HfNiTi2Si4 (P4/mmm)

This crystal was modelled from HfZrTi2Si4 (Pmm2; itself made from TiSi by substitution) by replacing Zr by Ni.

Method
We optimised the atoms and lattice with plane-wave PBEsol in GPAW, keeping the symmetry. For comparison we relaxed it with the machine-learned potential SevenNet-0.

Computing times, on virtual CPUs of a shared server
Method | k-points | One run
PBEsol (GPAW) | 10×5×9 | 2.3 min on 4 CPUs
SevenNet-0 | n/a | under 1 s on 1 CPU
One run is the wall time to compute the 8-atom cell from scratch, at fixed geometry with those k-points, plus any analysis of its bands, orbitals and charges, which differs between methods.

A machine-learned potential finds that this structure, once disturbed, distorts and gains at least 65 meV per atom. The density of states is a broadened average over interpolated bands, and can be 20% or more from the value at the Fermi level itself. The properties listed below are for a state with no moment on Ni.

Properties
Formation energy (eV/atom): PBEsol gives −0.500, SevenNet-0 gives −0.504
Volume per atom (Å³): PBEsol gives 14.08, SevenNet-0 gives 14.25
Density of states at E_F (states/eV per atom): PBEsol gives 0.58

It has no band gap in PBEsol, and the states at the Fermi level are mainly Ti d and Ni d.

Stability
At 0 K, SevenNet-0 finds it unstable against strain.

Structure
{"space_group": "P4/mmm (No. 123)", "abc_angstrom": [3.808, 3.808, 7.77], "angles": [90, 90, 90], "sites": [["Si", "4i", 0, 0.5, 0.2533], ["Ti", "1b", 0, 0, 0.5], ["Ti", "1d", 0.5, 0.5, 0.5], ["Ni", "1c", 0.5, 0.5, 0], ["Hf", "1a", 0, 0, 0]]}